Ti2ZnNi3Al2 (P-4m2)

Ti2ZnNi3Al2 was derived from Ti2PdNi3Al2 (P-4m2) by replacing Pd by Zn.

Method
Structure relaxed by r2SCAN in our DFT code. Relaxed separately: the hybrid HSE06 (our DFT code) and PBEsol (our DFT code).

Computing times, on virtual CPUs of a shared AMD EPYC server
Method | k-points | One run
r2SCAN (our DFT code) | 9×9×6 | 71 s on 1 CPU
PBEsol (our DFT code) | 9×9×6 | 44 s on 1 CPU
r2SCAN-L (VASP) | 9×9×6 | not given
r2SCAN+rVV10 (our DFT code) | 9×9×6 | 48 s on 1 CPU
HSE06 (our DFT code) | 7×7×5 | 2.2 min on 4 CPUs
One run is the wall time to compute the 8-atom cell from scratch, at fixed geometry with those k-points, plus any analysis of its bands, orbitals and charges, which differs between methods.

The properties listed below are for a state with no moment on Ni. The resistivity is only the part that phonons cause in a perfect, ordered crystal, by the Boltzmann equation with harmonic phonons and no thermal expansion. In tests, half of 74 compounds measured 1.1 to 2 times r2SCAN's value, or 1.2 to 2.1 times PBEsol's, in part from their defects. A quarter measured more, carbides often several times as much, and a few about a third less than was computed. With a mean free path under about 3 nm a real metal's resistivity begins to saturate. That is left out, and may be why PBEsol puts titanium's and vanadium's about 25% high. Vanadium's is 60% high in r2SCAN, which makes its coupling too strong. The mean over directions is the inverse of the mean conductivity, and is near a polycrystal's value. HSE06 tends to make a metal's bands too wide and its moments too large, so a GGA is often nearer to measurement.

Properties
Method | Formation energy (eV/atom) | Volume per atom (Å³) | Resistivity from phonons at 300 K (mean over directions), in μΩ cm | Bulk modulus (GPa)
r2SCAN | −0.548 | 12.97 | 53.2 | n/a
HSE06 | −0.537 | 13.00 | n/a | 160
PBEsol | −0.543 | 12.83 | 53.6 | 163

It has no band gap in r2SCAN, and the states at the Fermi level are mainly Ni d and Ti d. It has none in HSE06 either.

Stability
At 0 K, r2SCAN finds no imaginary vibration in a supercell of 144 atoms.

Structure
The crystal is tetragonal (P-4m2). Its primitive cell in extended XYZ format, in Å:
8
Lattice="4.1838 0 0 0 4.1838 0 0 0 5.9263" pbc="T T T"
Al 0 2.092 4.485
Al 2.092 0 1.442
Ti 0 2.092 1.419
Ti 2.092 0 4.507
Ni 0 0 0
Ni 2.092 2.092 0
Ni 2.092 2.092 2.963
Zn 0 0 2.963